Relaxed structures: Ca6Mg5Al

One point defect at a time was put into Ca6Mg5Al: Mg vacancy (site 3 of 3); Ca vacancy (next to 2 Al, 6 Ca and 6 Mg); Ca vacancy (next to 1 Al, 6 Ca and 7 Mg). The perfect cell has 24 atoms. Its lattice was held, and the atoms relaxed.

Ca6Mg5Al (C2/m), relaxed in r2SCAN:
{"group": "C2/m", "cell": {"a": 9.629, "b": 16.606, "c": 5.532, "beta": 125.06}, "sites": [["Al", "2b", 0, 0.5, 0], ["Ca", "4i", 0.2367, 0.5, 0.7368], ["Ca", "8j", 0.243, 0.3386, 0.2431], ["Mg", "2c", 0, 0, 0.5], ["Mg", "4g", 0, 0.1661, 0], ["Mg", "4h", 0, 0.3259, 0.5]]}

A neutral Mg vacancy (site 3 of 3) in Ca6Mg5Al (C2/m), 24-atom cell, relaxed in r2SCAN:
23
Lattice="-2.7658 -3.9407 -8.3029 2.7658 3.9407 -8.3029 5.5317 -7.8814 0" pbc="T T T"
Ca 2.765 -5.904 -13.871
Ca 2.765 -2.05 -13.922
Mg 0.092 0.011 -13.948
Mg 2.766 0 -11.199
Ca 5.443 -6.009 -10.993
Mg 2.765 -3.784 -11.042
Ca -0.091 -1.865 -10.983
Ca 2.762 -9.714 -8.337
Ca 2.77 -6.048 -8.337
Mg 0 -3.941 -8.291
Mg 5.532 -3.941 -8.32
Ca 2.767 -1.847 -8.301
Ca 2.764 1.847 -8.301
Al 0.03 0.026 -8.236
Al 5.501 -0.026 -8.236
Ca 5.533 -5.918 -5.568
Mg 2.674 -3.952 -5.645
Ca 0 -1.89 -5.619
Mg 2.766 -7.881 -5.416
Mg 2.766 0 -5.424
Ca 2.854 -5.813 -2.69
Ca 2.857 -2.076 -2.681
Mg 0.001 -0.156 -2.739

A neutral Mg vacancy (site 3 of 3) in Ca6Mg5Al (C2/m), 24-atom cell, relaxed in PBEsol:
23
Lattice="-2.7282 -3.9115 -8.1887 2.7282 3.9115 -8.1887 5.4564 -7.823 0" pbc="T T T"
Mg 0.082 0.015 -13.763
Ca 2.728 -5.859 -13.673
Ca 2.728 -2.03 -13.727
Mg 2.728 0 -11.027
Mg 2.719 -3.762 -10.885
Ca 5.368 -5.966 -10.844
Ca -0.094 -1.837 -10.836
Ca 2.726 -9.633 -8.231
Ca 2.731 -6.013 -8.231
Mg 0 -3.912 -8.189
Mg 5.456 -3.912 -8.198
Ca 2.728 -1.831 -8.185
Ca 2.729 1.831 -8.185
Al 0.038 0.028 -8.114
Al 5.419 -0.028 -8.114
Mg 2.646 -3.926 -5.574
Ca 5.457 -5.875 -5.484
Ca 0.001 -1.882 -5.538
Mg 2.728 -7.823 -5.357
Mg 2.728 0 -5.357
Ca 2.816 -5.768 -2.655
Mg 0.009 -0.149 -2.696
Ca 2.823 -2.074 -2.647

A neutral Ca vacancy (next to 2 Al, 6 Ca and 6 Mg) in Ca6Mg5Al (C2/m), 24-atom cell, relaxed in r2SCAN:
23
Lattice="-2.7658 -3.9407 -8.3029 2.7658 3.9407 -8.3029 5.5317 -7.8814 0" pbc="T T T"
Ca 2.844 -2.052 -14.266
Mg 0.124 0.075 -14.072
Ca 2.722 -6.079 -13.629
Mg 2.88 -0.101 -11.356
Mg 2.59 -3.747 -11.241
Ca 0.003 -1.729 -11.188
Ca 5.515 -5.936 -10.967
Mg 2.67 -8.541 -9.927
Al 5.246 -8.05 -8.303
Ca 3.054 -5.591 -8.303
Mg -0.917 -3.167 -8.303
Mg 6.511 -3.245 -8.303
Ca 2.719 -1.923 -8.303
Al 5.675 -0.374 -8.303
Ca 2.631 1.617 -8.303
Mg 2.67 -8.541 -6.679
Ca 5.515 -5.936 -5.639
Mg 2.59 -3.747 -5.365
Ca 0.003 -1.729 -5.417
Mg 2.88 -0.101 -5.25
Ca 2.722 -6.079 -2.977
Mg 0.124 0.075 -2.533
Ca 2.844 -2.052 -2.34

A neutral Ca vacancy (next to 2 Al, 6 Ca and 6 Mg) in Ca6Mg5Al (C2/m), 24-atom cell, relaxed in PBEsol:
23
Lattice="-2.7282 -3.9115 -8.1887 2.7282 3.9115 -8.1887 5.4564 -7.823 0" pbc="T T T"
Ca 2.803 -2.042 -14.045
Mg 0.117 0.09 -13.905
Ca 2.686 -6.029 -13.422
Mg 2.841 -0.093 -11.162
Mg 2.558 -3.725 -11.058
Ca 0.004 -1.711 -11.05
Ca 5.44 -5.888 -10.819
Mg 2.632 -8.438 -9.833
Al 5.208 -7.985 -8.189
Ca 2.987 -5.549 -8.189
Mg 6.261 -3.301 -8.189
Mg -0.738 -3.227 -8.189
Ca 2.687 -1.899 -8.189
Al 5.567 -0.366 -8.189
Ca 2.617 1.616 -8.189
Mg 2.632 -8.438 -6.545
Ca 5.44 -5.888 -5.559
Mg 2.558 -3.725 -5.32
Ca 0.004 -1.711 -5.328
Mg 2.841 -0.093 -5.216
Ca 2.686 -6.029 -2.955
Mg 0.117 0.09 -2.472
Ca 2.803 -2.042 -2.332

A neutral Ca vacancy (next to 1 Al, 6 Ca and 7 Mg) in Ca6Mg5Al (C2/m), 24-atom cell, relaxed in r2SCAN:
23
Lattice="-2.7658 -3.9407 -8.3029 2.7658 3.9407 -8.3029 5.5317 -7.8814 0" pbc="T T T"
Ca 2.768 -5.665 -14.191
Mg 5.41 -7.655 -14.07
Ca 2.776 -1.958 -13.866
Mg 1.689 -7.116 -11.063
Mg 2.593 -4.091 -11.09
Ca 5.428 -6.023 -11.014
Ca 0.174 -1.649 -10.971
Mg -0.106 -4.687 -9.261
Ca 2.789 -9.609 -8.616
Ca 2.808 -1.925 -8.379
Al 5.437 -7.664 -8.184
Mg 5.728 -4.167 -8.214
Ca 2.821 -5.865 -8.111
Ca 2.727 1.602 -7.935
Ca 0.014 -2.065 -5.966
Mg 2.92 -8.013 -5.523
Mg 2.867 -3.826 -5.354
Ca 5.61 -5.948 -5.291
Mg 2.693 -0.677 -4.412
Mg 0.964 -3.262 -2.769
Ca 2.689 -6.122 -2.702
Mg 0.018 -0.288 -2.697
Al 2.796 -3.756 -0.3

A neutral Ca vacancy (next to 1 Al, 6 Ca and 7 Mg) in Ca6Mg5Al (C2/m), 24-atom cell, relaxed in PBEsol:
23
Lattice="-2.7282 -3.9115 -8.1887 2.7282 3.9115 -8.1887 5.4564 -7.823 0" pbc="T T T"
Ca 2.742 -5.625 -13.993
Mg 5.339 -7.624 -13.858
Ca 2.735 -1.952 -13.68
Mg 1.765 -7.114 -10.923
Ca 5.37 -5.975 -10.861
Mg 2.566 -4.053 -10.932
Ca 0.15 -1.632 -10.822
Mg -0.102 -4.583 -9.045
Ca 2.749 -9.549 -8.481
Ca 2.76 -1.901 -8.256
Al 5.361 -7.629 -8.072
Mg 5.633 -4.114 -8.104
Ca 2.787 -5.833 -8.005
Ca 2.684 1.593 -7.83
Ca 0 -2.064 -5.876
Mg 2.872 -7.942 -5.451
Mg 2.828 -3.8 -5.292
Ca 5.527 -5.913 -5.233
Mg 2.656 -0.607 -4.447
Ca 2.665 -6.068 -2.663
Mg 0.862 -3.297 -2.734
Mg 0.032 -0.278 -2.659
Al 2.765 -3.727 -0.291
